Trigonal ScTaPd2Ge2 from first principles

ScTaPd2Ge2 was derived from ScTaPd2Sn2 (R3m; itself made from ZrNiSn by substitution) by replacing Sn by Ge.

We optimised the atoms and lattice with plane-wave PBE in Quantum ESPRESSO, keeping the symmetry. We then ran G0W0@PBEsol (VASP) and r2SCAN (VASP) on the result. For comparison we relaxed it with the machine-learned potential PET-OMat-S.

Computing times, on virtual CPUs of a shared server
Method | k-points | One run
PBE (Quantum ESPRESSO) | 7×7×7 | 2.1 min on 6 CPUs
r2SCAN (VASP) | 7×7×7 | not given
G0W0@PBEsol (VASP) | 3×3×3 | not given
PET-OMat-S | n/a | under 1 s on 1 CPU
One run is the wall time to compute the 6-atom cell from scratch, at fixed geometry with those k-points, plus any analysis of its bands, orbitals and charges, which differs between methods.

The G0W0@PBEsol k-mesh misses a band edge, which was reached by a step of 0.28 eV along the PBE bands.

The crystal is trigonal (R3m). Its primitive cell in JSON:
{"lattice_angstrom": [[2.1448, 3.7148, 0.0], [-2.1448, 3.7148, 0.0], [0.0, -2.4766, 7.044]], "species": ["Sc", "Pd", "Pd", "Ge", "Ge", "Ta"], "fractional": [[0.5, 0.5, 0.5], [0.878, 0.878, 0.6339], [0.372, 0.372, 0.1161], [0.2505, 0.2505, 0.7515], [0.7502, 0.7502, 0.2506], [0.9993, 0.9993, 0.998]]}

At 0 K, PET-OMat-S finds no imaginary vibration in a supercell of 24 atoms.

Property | Method and value
Band gap (eV) | PBE gives 0.60, G0W0@PBEsol gives 0.79, r2SCAN gives 0.69
Formation energy (eV/atom) | PBE gives −0.566, PET-OMat-S gives −0.554
Volume per atom (Å³) | PBE gives 18.71, PET-OMat-S gives 18.76
Bulk modulus (GPa) | PET-OMat-S gives 130

In PBE the gap is indirect; the valence edge is mainly Ta d and Sc d; the conduction edge is mainly Ta d and Pd d.